Relaxed structures from a DFT study of interstitial Cr in ZrO2 (P42/nmc)

They can include metastable forms and reference structures, such as a clean host or a free molecule. Learned potentials proposed many of the starting structures, and made any amorphous part.

A periodic cell (CrO40Zr20, charge +6), relaxed in r2SCAN:
61
Lattice="3.6008 7.2017 -5.2272 3.6008 7.2017 5.2272 7.2017 -3.6008 -5.2272" pbc="T T T"
O 10.051 2.486 -8.048
O 8.228 4.432 -7.764
Zr 6.453 4.432 -6.503
Zr 9.924 4.478 -6.52
O 6.273 2.619 -5.47
O 6.401 6.332 -5.488
O 9.883 6.262 -5.454
O 9.96 2.691 -5.449
O 13.594 9.952 -5.417
O 8.169 0.797 -5.096
O 8.116 4.464 -5.111
O 11.674 8.149 -5.1
O 4.567 4.537 -4.875
O 8.258 8.296 -4.852
Zr 4.513 2.667 -4.07
Zr 4.581 6.44 -4.088
Zr 8.137 2.671 -3.97
Zr 8.161 6.331 -3.984
Zr 11.711 6.272 -3.974
Zr 7.996 -0.907 -3.849
Zr 11.855 9.84 -3.845
Zr 8.125 9.865 -3.408
O 2.625 2.568 -2.919
O 6.428 2.748 -2.891
O 6.269 6.21 -2.873
O 6.193 -0.744 -2.83
O 9.894 2.582 -2.841
O 9.953 6.356 -2.849
O 6.225 9.816 -2.79
O 10.024 9.906 -2.773
O 8.247 4.57 -2.597
O 8.17 0.819 -2.471
O 4.414 8.104 -2.537
O 11.688 8.106 -2.469
O 8.079 8.034 -2.268
O 8.175 11.702 -2.271
O 4.546 1.342 -2.09
O 4.496 3.993 -2.091
Zr 2.479 0.717 -1.528
Zr 6.567 4.611 -1.53
Zr 9.926 4.469 -1.394
Zr 6.531 0.737 -1.345
Zr 2.518 4.612 -1.331
Zr 9.912 7.985 -1.287
Zr 6.198 8.105 -1.28
Zr 6.345 11.761 -1.283
Cr 4.514 2.667 -0.931
O 2.899 2.589 -0.386
O 6.118 2.751 -0.356
O 6.228 6.195 -0.261
O 6.371 9.921 -0.258
O 9.856 6.19 -0.195
O 1.018 0.995 0.019
O 8.026 4.333 0.016
O 4.53 8.077 0.114
O 8.059 7.995 0.345
O 4.341 4.241 0.373
Zr 8.065 6.093 1.133
Zr 4.487 6.213 1.242
O 6.38 6.325 2.348
O 4.401 7.968 2.631

A periodic cell (CrO40Zr20, charge +2, atomic moments summing to 1.8 μB), relaxed in r2SCAN:
61
Lattice="3.6008 7.2017 -5.2272 3.6008 7.2017 5.2272 7.2017 -3.6008 -5.2272" pbc="T T T"
O 9.98 2.698 -8.021
O 8.177 4.514 -7.54
Zr 6.293 4.5 -6.584
Zr 9.919 4.515 -6.526
O 6.363 2.663 -5.647
O 6.234 6.333 -5.644
O 9.866 2.717 -5.418
O 9.908 6.314 -5.438
O 13.526 9.875 -5.417
O 8.104 0.856 -4.985
O 4.55 4.47 -4.98
O 8.047 4.521 -4.981
O 8.111 8.105 -5.006
O 11.664 8.107 -4.975
Zr 4.378 2.706 -3.96
Zr 8.062 2.681 -4.004
Zr 4.52 6.311 -4.001
Zr 8.207 6.285 -3.961
Zr 11.693 6.292 -3.959
Zr 8.093 -0.906 -3.873
Zr 7.949 9.815 -3.874
Zr 11.876 9.827 -3.854
O 9.899 10.22 -3.16
O 6.249 2.641 -3.02
O 6.335 6.354 -3.021
O 6.348 -0.867 -2.782
O 2.623 2.688 -2.809
O 9.797 2.704 -2.791
O 9.961 6.311 -2.81
O 6.242 9.865 -2.783
O 4.437 0.824 -2.38
O 8.079 0.915 -2.359
O 4.405 4.46 -2.445
O 8.18 4.545 -2.445
O 4.508 8.081 -2.357
O 8.148 8.174 -2.382
O 11.679 8.229 -2.354
O 8.01 11.706 -2.31
Zr 6.293 4.497 -1.737
Zr 6.287 0.95 -1.307
Zr 2.682 0.975 -1.263
Zr 2.677 4.529 -1.281
Zr 9.908 4.465 -1.278
Zr 6.299 8.044 -1.306
Zr 9.899 8.017 -1.262
Zr 6.264 11.681 -1.302
O 6.271 2.833 -0.42
O 6.324 6.161 -0.422
O 2.714 2.71 -0.185
O 9.875 6.284 -0.184
O 6.282 9.883 -0.211
O 0.882 0.935 0.244
O 8.081 8.093 0.223
O 4.525 8.086 0.252
O 4.387 4.515 0.356
O 8.205 4.48 0.353
Cr 6.295 4.499 0.688
Zr 4.303 6.367 1.381
Zr 8.241 6.379 1.359
O 6.285 5.984 2.064
O 4.506 7.973 2.873

A periodic cell (CrO40Zr20, charge +2), relaxed in r2SCAN:
61
Lattice="3.6008 7.2017 -5.2272 3.6008 7.2017 5.2272 7.2017 -3.6008 -5.2272" pbc="T T T"
O 9.925 2.708 -8.092
O 8.04 4.504 -7.687
Zr 9.874 4.5 -6.598
Zr 6.294 4.499 -6.449
O 6.3 2.666 -5.475
O 9.916 2.699 -5.491
O 6.287 6.331 -5.476
O 9.87 6.283 -5.507
O 13.475 9.898 -5.491
O 8.109 0.871 -5.017
O 4.511 4.517 -5.027
O 8.074 4.478 -5.027
O 8.116 8.067 -5.034
O 11.678 8.066 -5.042
Zr 4.457 2.73 -3.953
Zr 8.129 6.265 -3.953
Zr 11.694 6.297 -3.967
Zr 11.796 9.808 -3.957
Zr 8.094 -0.904 -3.93
Zr 8.063 2.659 -3.943
Zr 4.524 6.337 -3.945
Zr 8.007 9.793 -3.942
O 6.325 -0.899 -2.855
O 2.666 2.689 -2.881
O 6.276 2.706 -2.867
O 9.863 2.688 -2.864
O 6.309 6.288 -2.868
O 9.92 6.307 -2.883
O 6.261 9.895 -2.854
O 9.897 9.977 -2.92
O 8.149 11.695 -2.459
O 4.488 0.878 -2.407
O 8.088 0.922 -2.393
O 4.465 4.488 -2.422
O 8.124 4.51 -2.422
O 4.499 8.075 -2.393
O 8.098 8.119 -2.407
O 11.698 8.145 -2.405
Zr 6.294 4.499 -1.452
Zr 6.314 11.697 -1.37
Zr 2.7 0.911 -1.329
Zr 6.299 0.913 -1.299
Zr 2.68 4.505 -1.34
Zr 9.908 4.49 -1.339
Zr 6.287 8.083 -1.3
Zr 9.886 8.086 -1.329
O 2.739 2.691 -0.264
O 9.848 6.306 -0.265
O 6.318 9.914 -0.279
O 6.297 2.765 -0.202
O 6.291 6.232 -0.203
O 0.875 0.923 0.211
O 4.509 8.13 0.186
O 8.071 8.131 0.193
O 4.56 4.495 0.256
O 8.028 4.5 0.255
Cr 6.294 4.498 1.266
Zr 4.39 6.388 1.272
Zr 8.181 6.404 1.285
O 6.29 6.219 2.307
O 4.491 8.054 2.821

A periodic cell (CrO40Zr20, charge +2, atomic moments summing to 3.5 μB), relaxed in r2SCAN:
61
Lattice="3.6008 7.2017 -5.2272 3.6008 7.2017 5.2272 7.2017 -3.6008 -5.2272" pbc="T T T"
O 9.939 2.723 -8.03
O 8.117 4.587 -7.53
Zr 6.29 4.507 -6.512
Zr 9.904 4.489 -6.545
O 6.318 2.655 -5.667
O 6.266 6.32 -5.518
O 9.885 2.702 -5.429
O 9.907 6.269 -5.434
O 13.496 9.869 -5.427
O 8.117 0.848 -5.011
O 4.519 4.49 -4.979
O 8.06 4.489 -4.976
O 8.117 8.058 -5.033
O 11.687 8.065 -4.994
Zr 4.384 2.695 -3.991
Zr 8.104 2.652 -3.998
Zr 4.501 6.32 -3.966
Zr 8.161 6.265 -3.956
Zr 8.114 -0.924 -3.909
Zr 11.679 6.268 -3.94
Zr 7.946 9.76 -3.944
Zr 11.855 9.789 -3.9
O 9.886 10.179 -3.167
O 6.274 2.768 -3.088
O 2.639 2.663 -2.857
O 6.312 6.296 -2.943
O 6.37 -0.896 -2.792
O 9.81 2.721 -2.796
O 9.924 6.342 -2.826
O 6.266 9.9 -2.828
O 4.54 0.914 -2.402
O 8.09 0.931 -2.394
O 4.401 4.469 -2.432
O 8.158 4.553 -2.416
O 4.52 8.07 -2.364
O 8.112 8.156 -2.404
O 11.682 8.199 -2.374
O 8.073 11.814 -2.309
Zr 6.279 4.433 -1.72
Zr 2.706 0.865 -1.368
Zr 6.334 0.872 -1.294
Zr 2.667 4.493 -1.271
Zr 6.292 8.023 -1.288
Zr 9.881 8.016 -1.304
Zr 6.294 11.679 -1.326
Zr 9.884 4.479 -1.248
O 6.304 2.737 -0.492
O 6.294 6.127 -0.346
O 6.307 9.877 -0.259
O 2.714 2.656 -0.248
O 9.877 6.303 -0.189
O 0.858 0.909 0.237
O 4.545 8.083 0.242
O 8.06 8.077 0.203
O 4.392 4.484 0.372
O 8.192 4.487 0.384
Cr 6.29 4.566 0.845
Zr 4.333 6.387 1.399
Zr 8.242 6.406 1.388
O 6.3 6.38 2.277
O 4.439 8.067 2.87

A periodic cell (CrO96Zr48, charge +4, atomic moments summing to 1.8 μB), relaxed in r2SCAN:
145
Lattice="0 -7.2017 10.4544 7.2017 -10.8025 0 7.2017 10.8025 0" pbc="T T T"
O 4.519 -6.328 0.282
O 8.121 -6.266 0.288
O 4.46 -2.722 0.292
O 8.082 -2.678 0.303
O 11.717 -2.689 0.306
O 8.103 0.896 0.258
O 11.707 0.894 0.26
O 4.451 4.501 0.3
O 8.087 4.474 0.285
O 8.134 8.073 0.294
O 0.941 0.881 0.442
O 4.411 0.904 0.416
Cr 2.679 0.889 0.928
Zr 4.5 -4.56 1.334
Zr 11.692 -4.464 1.344
Zr 8.106 -4.443 1.347
Zr 8.156 -0.883 1.334
Zr 11.642 -0.892 1.327
Zr 8.163 2.686 1.328
Zr 11.658 2.684 1.333
Zr 8.108 6.243 1.342
Zr 7.904 -7.947 1.372
Zr 0.682 -1.06 1.406
Zr 4.707 -1.048 1.388
Zr 4.712 2.831 1.412
O 2.709 -0.535 2.134
O 2.688 2.303 2.137
O 6.211 -8.066 2.435
O 9.897 -4.58 2.409
O 6.305 -4.51 2.403
O 2.708 -4.434 2.386
O 6.406 -0.953 2.441
O 13.382 -0.974 2.449
O 9.901 -0.935 2.407
O 9.907 2.722 2.386
O 6.417 2.758 2.447
O 6.296 6.284 2.403
O 8.139 -6.444 2.91
O 4.488 -6.256 2.891
O 8.126 -2.763 2.921
O 11.674 -2.78 2.924
O 0.927 -2.587 2.911
O 4.474 -2.573 2.908
O 8.128 0.895 2.885
O 11.68 0.894 2.884
O 4.465 4.358 2.92
O 8.13 4.56 2.899
O 8.013 -9.964 3.005
O 4.598 0.914 2.988
Zr 6.265 -9.924 3.988
Zr 2.709 -6.337 3.954
Zr 6.277 -6.308 3.972
Zr 9.903 -6.19 4.039
Zr 2.7 -2.815 4.02
Zr 6.326 -2.693 3.988
Zr 9.902 -2.667 3.968
Zr 13.47 -2.697 3.99
Zr 2.7 0.885 4.011
Zr 6.343 0.884 3.991
Zr 9.905 0.893 3.969
Zr 6.338 4.501 3.975
O 9.901 -8.068 4.907
O 2.708 -0.951 4.919
O 6.334 -11.709 5.039
O 6.327 -8.114 5.029
O 2.707 -4.553 5.001
O 6.294 -4.505 5.016
O 13.512 -4.505 5.023
O 6.272 -0.901 5.035
O 9.902 -0.902 5.027
O 6.281 2.693 5.038
O 9.91 2.682 4.964
O 9.9 -4.441 5.055
O 4.514 -9.924 5.52
O 4.536 -6.323 5.486
O 8.125 -6.27 5.521
O 11.677 -6.271 5.526
O 0.912 -2.723 5.517
O 4.499 -2.723 5.515
O 8.065 -2.683 5.526
O 11.739 -2.685 5.524
O 8.092 0.884 5.523
O 8.074 4.481 5.491
O 8.175 -9.912 5.571
O 4.436 0.891 5.564
Zr 4.573 -8.135 6.528
Zr 8.122 -8.101 6.546
Zr 11.687 -8.101 6.547
Zr 0.832 -4.499 6.537
Zr 4.581 -4.505 6.535
Zr 8.022 2.673 6.539
Zr 8.102 -11.715 6.569
Zr 8.12 -4.474 6.58
Zr 11.689 -4.478 6.584
Zr 4.501 -0.91 6.571
Zr 8.103 -0.901 6.596
Zr 11.7 -0.905 6.594
O 2.701 -8.071 7.497
O 2.705 -4.546 7.511
O 9.903 -11.767 7.607
O 6.306 -11.708 7.644
O 6.349 -8.125 7.635
O 9.905 -8.104 7.593
O 6.344 -4.488 7.649
O 9.902 -4.492 7.641
O 13.468 -4.487 7.643
O 6.296 -0.909 7.643
O 9.902 -0.852 7.642
O 6.251 2.68 7.648
O 8.103 -13.558 8.142
O 4.501 -9.86 8.143
O 0.802 -6.318 8.059
O 4.604 -6.308 8.052
O 8.121 -6.302 8.118
O 11.69 -6.296 8.121
O 4.498 -2.759 8.148
O 8.11 -2.676 8.139
O 11.693 -2.674 8.134
O 8.098 0.941 8.147
O 8.113 -9.938 8.153
O 4.489 0.864 8.153
Zr 2.707 -6.311 8.705
Zr 6.383 -6.308 9.141
Zr 6.298 -13.487 9.167
Zr 2.698 -9.891 9.192
Zr 6.314 -9.916 9.164
Zr 9.904 -9.922 9.167
Zr 9.906 -6.301 9.174
Zr 13.428 -6.309 9.15
Zr 2.699 -2.729 9.186
Zr 6.302 -2.696 9.173
Zr 9.902 -2.692 9.179
Zr 6.285 0.878 9.172
O 2.69 -7.919 10.11
O 2.637 -4.699 10.115
O 6.294 -11.699 10.238
O 9.903 -11.704 10.222
O 9.905 -8.104 10.23
O 9.905 -4.509 10.239
O 6.292 -0.912 10.241
O 9.904 -0.909 10.23
O 6.366 -15.328 10.262
O 6.235 -8.076 10.27
O 13.554 -8.089 10.279
O 6.238 -4.537 10.278

A periodic cell (CrO96Zr48, charge +2, atomic moments summing to 1.8 μB), relaxed in r2SCAN:
145
Lattice="0 -7.2017 10.4544 7.2017 -10.8025 0 7.2017 10.8025 0" pbc="T T T"
O 4.507 -6.304 0.259
O 8.097 -6.303 0.259
O 4.519 -2.699 0.261
O 8.085 -2.696 0.26
O 11.715 -2.701 0.266
O 0.886 0.895 0.285
O 4.512 0.895 0.256
O 8.091 0.898 0.257
O 11.722 0.892 0.285
O 8.094 8.105 0.265
O 4.392 4.501 0.404
O 8.214 4.495 0.404
Cr 6.303 4.497 0.751
Zr 8.058 -8.1 1.3
Zr 4.544 -4.501 1.293
Zr 8.057 -4.498 1.293
Zr 0.893 -0.883 1.313
Zr 4.507 -0.923 1.304
Zr 8.102 -0.922 1.303
Zr 11.71 -0.884 1.313
Zr 11.751 2.7 1.299
Zr 11.533 -4.408 1.369
Zr 4.334 2.598 1.358
Zr 8.275 2.6 1.364
Zr 8.269 6.397 1.363
O 6.302 2.99 2.112
O 6.303 5.999 2.11
O 6.301 -4.469 2.346
O 6.307 -0.828 2.342
O 6.302 -8.136 2.37
O 9.809 -8.145 2.407
O 2.794 -4.457 2.404
O 9.806 -4.459 2.406
O 13.502 -0.97 2.371
O 2.698 -0.905 2.364
O 9.908 -0.905 2.365
O 10.001 2.659 2.408
O 8.082 -9.961 2.898
O 4.528 -6.3 2.867
O 8.076 -6.305 2.867
O 0.88 -2.808 2.893
O 11.723 -2.811 2.897
O 4.52 -2.642 2.868
O 8.086 -2.644 2.866
O 11.726 0.844 2.897
O 4.516 0.997 2.879
O 8.092 1.001 2.882
O 4.418 4.503 2.973
O 8.187 4.497 2.973
Zr 6.303 -9.878 3.937
Zr 6.302 -6.307 3.933
Zr 2.731 -2.7 3.934
Zr 6.304 -2.722 3.917
Zr 9.872 -2.699 3.936
Zr 2.679 0.907 3.947
Zr 9.929 0.908 3.949
Zr 6.303 4.498 3.908
Zr 2.744 -6.312 3.959
Zr 9.861 -6.311 3.959
Zr 13.505 -2.619 3.986
Zr 6.302 0.829 3.959
O 6.313 -4.511 4.922
O 13.504 -4.477 4.878
O 6.299 -0.922 4.942
O 6.307 2.677 4.882
O 6.301 -11.666 5.003
O 6.304 -8.104 4.985
O 9.919 -8.106 4.993
O 2.696 -4.499 4.994
O 9.91 -4.498 4.994
O 2.713 -0.902 4.98
O 9.896 -0.9 4.979
O 9.89 2.699 4.995
O 4.478 -9.894 5.5
O 8.129 -9.896 5.501
O 4.497 -6.312 5.494
O 8.112 -6.316 5.495
O 11.74 -6.301 5.537
O 0.884 -2.677 5.503
O 4.494 -2.712 5.463
O 8.116 -2.705 5.462
O 11.719 -2.678 5.506
O 4.509 0.894 5.484
O 8.099 0.891 5.484
O 8.067 4.502 5.537
Zr 11.707 -8.101 6.533
Zr 0.889 -4.5 6.527
Zr 4.435 -4.517 6.51
Zr 8.157 -4.517 6.502
Zr 11.71 -4.5 6.53
Zr 4.449 -0.893 6.502
Zr 8.165 -0.893 6.509
Zr 8.099 2.7 6.534
Zr 8.095 -11.688 6.559
Zr 4.502 -8.103 6.56
Zr 8.101 -8.107 6.559
Zr 11.713 -0.885 6.557
O 6.3 -4.512 7.465
O 6.303 -0.897 7.469
O 6.302 -11.7 7.598
O 9.881 -11.67 7.599
O 2.694 -8.104 7.596
O 6.303 -8.072 7.593
O 9.911 -8.103 7.594
O 2.664 -4.535 7.6
O 9.934 -4.532 7.599
O 13.503 -4.485 7.56
O 9.93 -0.865 7.601
O 6.302 2.664 7.56
O 4.401 -2.709 8.034
O 8.202 -2.703 8.034
O 8.106 -13.493 8.116
O 4.511 -9.875 8.11
O 8.094 -9.876 8.109
O 0.884 -6.328 8.128
O 4.496 -6.281 8.111
O 8.106 -6.279 8.11
O 11.719 -6.327 8.128
O 11.7 -2.692 8.117
O 4.503 0.869 8.112
O 8.101 0.868 8.113
Zr 6.302 -2.704 8.741
Zr 6.302 -13.502 9.141
Zr 2.701 -9.888 9.138
Zr 9.904 -9.888 9.135
Zr 2.689 -6.317 9.137
Zr 6.301 -6.261 9.149
Zr 9.913 -6.316 9.133
Zr 6.302 0.848 9.148
Zr 6.302 -9.875 9.157
Zr 13.504 -6.335 9.155
Zr 2.662 -2.701 9.172
Zr 9.942 -2.709 9.172
O 6.293 -4.365 10.078
O 6.313 -1.043 10.079
O 6.303 -15.307 10.192
O 6.303 -11.704 10.195
O 9.901 -11.69 10.223
O 2.701 -8.103 10.206
O 6.303 -8.077 10.188
O 9.906 -8.103 10.204
O 13.504 -8.132 10.186
O 2.698 -4.512 10.225
O 9.91 -4.518 10.227
O 9.904 -0.893 10.221

A periodic cell (CrO96Zr48), relaxed in r2SCAN:
145
Lattice="0 -7.2017 10.4544 7.2017 -10.8025 0 7.2017 10.8025 0" pbc="T T T"
O 8.11 -6.236 0.226
O 4.491 -2.773 0.22
O 4.495 4.567 0.226
O 8.115 8.03 0.22
O 4.539 -6.34 0.273
O 8.069 -2.669 0.293
O 11.739 -2.669 0.293
O 8.077 0.897 0.268
O 11.728 0.897 0.268
O 8.066 4.461 0.274
O 1.081 0.898 0.392
O 4.323 0.896 0.393
Zr 8.094 -8.013 1.277
Zr 4.51 -4.537 1.305
Zr 8.101 -4.471 1.314
Zr 11.708 -4.47 1.313
Zr 0.888 -0.995 1.274
Zr 4.513 -0.997 1.275
Zr 8.09 -0.887 1.341
Zr 11.715 -0.887 1.341
Zr 8.087 2.681 1.335
Zr 11.719 2.681 1.335
Zr 4.511 2.788 1.275
Zr 8.095 6.265 1.303
Cr 2.702 0.893 1.806
O 9.904 -7.947 2.327
O 2.701 -4.535 2.333
O 6.303 -4.507 2.339
O 2.701 -1.072 2.315
O 9.903 2.677 2.341
O 6.303 6.296 2.339
O 6.319 -8.132 2.367
O 9.904 -4.478 2.356
O 6.287 -0.879 2.371
O 9.903 -0.885 2.358
O 13.519 -0.877 2.371
O 6.286 2.668 2.367
O 8.224 -9.91 2.935
O 4.507 -6.327 2.891
O 8.09 -6.26 2.887
O 0.883 -2.754 2.874
O 4.517 -2.754 2.875
O 8.1 -2.686 2.895
O 11.706 -2.685 2.895
O 4.38 0.892 2.936
O 8.085 0.897 2.893
O 11.721 0.899 2.892
O 4.518 4.542 2.886
O 8.099 4.475 2.89
Zr 6.36 -9.905 3.907
Zr 2.703 -6.313 3.922
Zr 6.311 -6.307 3.937
Zr 9.907 -6.279 3.907
Zr 2.699 -2.73 3.896
Zr 6.293 -2.703 3.932
Zr 9.902 -2.696 3.927
Zr 13.51 -2.702 3.933
Zr 6.244 0.896 3.907
Zr 9.903 0.897 3.915
Zr 6.299 4.494 3.938
Zr 2.701 0.897 4.247
O 2.701 -4.517 4.943
O 9.902 2.692 4.947
O 6.324 -11.702 4.968
O 6.325 -8.11 4.967
O 6.306 -4.504 4.959
O 9.904 -4.493 4.965
O 13.502 -4.505 4.959
O 2.706 -0.989 5.04
O 6.282 -0.901 4.969
O 9.905 -0.897 4.961
O 6.28 2.691 4.967
O 9.899 -8.022 5.051
O 4.514 -9.905 5.48
O 4.507 -6.313 5.51
O 8.079 -6.285 5.508
O 11.724 -6.288 5.508
O 0.882 -2.723 5.491
O 4.524 -2.726 5.491
O 8.099 -2.695 5.498
O 11.709 -2.697 5.499
O 8.092 0.897 5.48
O 8.095 4.49 5.511
O 8.088 -9.905 5.577
O 4.517 0.895 5.577
Zr 4.501 -8.121 6.531
Zr 0.902 -4.511 6.536
Zr 4.502 -4.514 6.536
Zr 8.101 -4.485 6.532
Zr 11.705 -4.488 6.532
Zr 8.101 -0.889 6.526
Zr 11.705 -0.89 6.525
Zr 8.106 2.682 6.53
Zr 8.094 -11.747 6.569
Zr 8.095 -8.069 6.569
Zr 11.711 -8.075 6.572
Zr 4.511 -0.951 6.567
O 2.702 -8.093 7.54
O 2.703 -4.511 7.542
O 6.291 -11.718 7.586
O 9.906 -11.677 7.603
O 6.295 -8.094 7.587
O 9.901 -8.115 7.614
O 6.307 -4.507 7.577
O 9.903 -4.523 7.573
O 13.5 -4.508 7.577
O 6.313 -0.914 7.586
O 9.903 -0.916 7.559
O 6.311 2.709 7.586
O 8.103 -13.495 8.088
O 4.504 -9.91 8.078
O 8.104 -6.317 8.119
O 11.702 -6.318 8.118
O 4.503 -2.693 8.089
O 8.104 -2.718 8.115
O 11.702 -2.719 8.116
O 8.102 0.893 8.079
O 8.093 -9.903 8.152
O 0.892 -6.297 8.155
O 4.513 -6.298 8.155
O 4.512 0.905 8.153
Zr 6.307 -13.504 9.149
Zr 2.702 -9.957 9.129
Zr 6.324 -6.306 9.138
Zr 13.483 -6.305 9.136
Zr 6.299 -2.701 9.15
Zr 9.904 -2.735 9.141
Zr 2.701 -2.647 9.147
Zr 6.287 -9.91 9.154
Zr 9.903 -9.878 9.16
Zr 2.702 -6.303 9.16
Zr 9.903 -6.31 9.172
Zr 6.318 0.894 9.154
O 2.704 -8.17 10.11
O 2.702 -4.437 10.119
O 6.366 -15.323 10.193
O 6.303 -11.708 10.181
O 9.904 -11.656 10.212
O 6.24 -8.09 10.198
O 9.903 -8.09 10.222
O 13.567 -8.089 10.197
O 6.239 -4.52 10.192
O 9.903 -4.519 10.198
O 9.903 -0.96 10.179
O 6.304 -0.905 10.181

A periodic cell (CrO96Zr48, charge +6), relaxed in r2SCAN:
145
Lattice="0 -7.2017 10.4544 7.2017 -10.8025 0 7.2017 10.8025 0" pbc="T T T"
O 4.596 -6.393 0.233
O 8.088 -6.159 0.206
O 4.509 -2.849 0.209
O 7.998 -2.61 0.236
O 8.066 0.899 0.184
O 11.737 0.901 0.185
O 8.015 4.428 0.246
O 4.48 4.588 0.239
O 8.136 8.02 0.246
O 11.8 -2.627 0.25
O 1.241 0.861 0.462
O 4.17 0.938 0.469
Zr 7.919 -7.824 1.24
Zr 4.677 -1.182 1.233
Zr 4.507 -4.646 1.303
Zr 8.095 -4.36 1.294
Zr 11.696 -4.391 1.306
Zr 8.122 -0.852 1.317
Zr 11.63 -0.862 1.296
Cr 2.704 0.909 1.331
Zr 8.174 2.661 1.299
Zr 11.677 2.65 1.324
Zr 8.111 6.192 1.31
Zr 0.672 -1.13 1.354
Zr 4.737 2.936 1.352
O 2.75 -0.59 2.165
O 2.657 2.399 2.163
O 6.266 -8.119 2.366
O 2.72 -4.476 2.382
O 6.305 -4.508 2.363
O 9.882 -4.518 2.384
O 13.396 -0.965 2.395
O 6.33 -0.874 2.365
O 9.889 -0.899 2.374
O 9.911 2.694 2.374
O 6.412 2.773 2.398
O 6.302 6.303 2.371
O 8.158 -6.427 2.832
O 4.447 -2.575 2.839
O 8.107 0.904 2.844
O 11.695 0.893 2.842
O 8.139 -10.031 2.906
O 4.504 -6.309 2.865
O 8.091 -2.691 2.855
O 11.666 -2.74 2.871
O 0.955 -2.581 2.868
O 4.466 1.044 2.918
O 4.449 4.387 2.862
O 8.14 4.546 2.885
Zr 6.305 -9.911 3.918
Zr 2.717 -6.35 3.93
Zr 9.886 -2.633 3.908
Zr 6.299 0.9 3.92
Zr 9.902 0.907 3.934
Zr 6.31 -6.298 3.953
Zr 9.897 -6.132 4.004
Zr 2.708 -2.864 4.015
Zr 6.29 -2.685 3.95
Zr 13.473 -2.699 3.957
Zr 6.333 4.512 3.964
Zr 2.702 0.887 4.191
O 9.884 -8.019 4.915
O 2.712 -0.989 4.938
O 6.389 -11.693 4.981
O 6.389 -8.123 4.961
O 2.713 -4.595 5.019
O 6.299 -4.488 4.97
O 13.501 -4.493 4.99
O 9.892 -4.391 5.02
O 6.208 -0.878 4.973
O 9.903 -0.874 4.996
O 6.221 2.69 4.981
O 9.904 2.68 4.976
O 4.553 -9.901 5.449
O 8.118 -6.231 5.447
O 8.2 -9.908 5.529
O 4.582 -6.336 5.486
O 11.663 -6.238 5.459
O 0.926 -2.759 5.475
O 4.489 -2.754 5.473
O 11.757 -2.65 5.46
O 8.038 -2.644 5.46
O 4.395 0.894 5.541
O 8.053 0.9 5.458
O 8.032 4.47 5.494
Zr 8.097 -11.748 6.533
Zr 4.532 -8.135 6.527
Zr 8.115 -8.06 6.496
Zr 11.694 -8.06 6.502
Zr 0.862 -4.521 6.549
Zr 4.541 -4.532 6.543
Zr 8.111 -4.432 6.522
Zr 11.69 -4.439 6.522
Zr 4.507 -0.941 6.548
Zr 8.101 -0.877 6.547
Zr 11.693 -0.877 6.539
Zr 8.066 2.673 6.532
O 2.699 -8.012 7.529
O 6.299 -11.712 7.594
O 9.902 -11.736 7.583
O 6.341 -8.079 7.577
O 9.902 -8.132 7.561
O 2.706 -4.581 7.554
O 6.343 -4.511 7.605
O 9.899 -4.467 7.596
O 13.459 -4.512 7.6
O 6.305 -0.906 7.607
O 9.896 -0.867 7.596
O 6.258 2.722 7.596
O 8.159 -6.304 8.023
O 11.645 -6.304 8.029
O 8.108 -13.54 8.075
O 4.489 -9.864 8.066
O 8.098 -9.93 8.091
O 0.839 -6.307 8.134
O 4.564 -6.286 8.129
O 4.495 -2.733 8.088
O 8.1 -2.683 8.087
O 11.692 -2.675 8.076
O 4.513 0.871 8.109
O 8.112 0.944 8.086
Zr 2.702 -6.303 8.899
Zr 6.424 -6.297 9.035
Zr 13.381 -6.309 9.039
Zr 6.3 -13.474 9.107
Zr 6.307 -9.931 9.099
Zr 9.904 -9.874 9.079
Zr 9.901 -6.302 9.132
Zr 6.292 -2.681 9.133
Zr 9.897 -2.737 9.106
Zr 2.701 -2.641 9.149
Zr 6.3 0.884 9.128
Zr 2.7 -9.968 9.159
O 6.485 -15.372 10.194
O 6.301 -11.702 10.175
O 9.905 -11.616 10.211
O 2.817 -8.107 10.151
O 9.911 -8.091 10.207
O 6.115 -8.036 10.186
O 13.68 -8.029 10.226
O 6.129 -4.574 10.226
O 2.599 -4.5 10.163
O 9.893 -4.518 10.219
O 9.898 -0.988 10.214
O 6.306 -0.899 10.194
